Crystal record: HfTa3Si8 (Amm2)

HfTa3Si8 was derived from HfTi3Si8 (Amm2; itself made from TiSi2 by substitution) by replacing Ti by Ta.

Structure relaxed by PBE in the program VASP. Relaxed separately: the machine-learned potential PET-OMAD-S.

Computing times, on virtual CPUs of a shared server
Method | k-points | One run
PBE (VASP) | 9×9×5 | 5.1 min on 1 CPU
r2SCAN (VASP) | 9×9×5 | 2.5 min on 4 CPUs
PET-OMAD-S | n/a | under 1 s on 1 CPU
One run is the wall time to compute the 12-atom cell from scratch, at fixed geometry with those k-points, plus any analysis of its bands, orbitals and charges, which differs between methods.

The density of states is a broadened average over interpolated bands, and can be 20% or more from the value at the Fermi level itself.

Orthorhombic, Amm2 (No. 38), with a = 7.206 Å, b = 3.597 Å, c = 14.284 Å
Si 2b (1/2, 0, 0.4396), 4c (0.257, 0, 0.5557), 2b (1/2, 0, 0.7501), 4c (0.251, 0, 0.2515), 2a (0, 0, 0.4429), 2a (0, 0, 0.7525)
Ta 2b (1/2, 0, 0.1110), 4c (0.253, 0, 0.8915)
Hf 2a (0, 0, 0.1062)

Property | PBE | PET-OMAD-S
Formation energy (eV/atom) | −0.331 | −0.465
Volume per atom (Å³) | 15.43 | 14.90
Bulk modulus (GPa) | n/a | 157
Density of states within 0.4 eV of E_F (states/eV per atom) | 0.42 | n/a

It has no band gap in PBE, and the states at the Fermi level are mainly Ta d and Si p.

At 0 K, PET-OMAD-S finds no imaginary vibration in a supercell of 24 atoms.